Relaxed structures: InGa2PAs2

In InGa2PAs2, every In atom was replaced by Al or Sb. Each began in the structure of InGa2PAs2, and the atoms and the lattice relaxed within its symmetry.

SbGa2PAs2 (Cm), unstable to distortion according to a learned potential, relaxed in PBEsol (VASP):
{"group": "Cm", "cell": {"a": 6.691, "b": 11.931, "c": 3.992, "beta": 116.3}, "sites": [["As", "4b", 0.2375, 0.3262, 0.6663], ["Ga", "4b", 0.493, 0.1688, 0.9745], ["P", "2a", 0.2942, 0, 0.8668], ["Sb", "2a", 0.4948, 0.5, 0.1016]]}
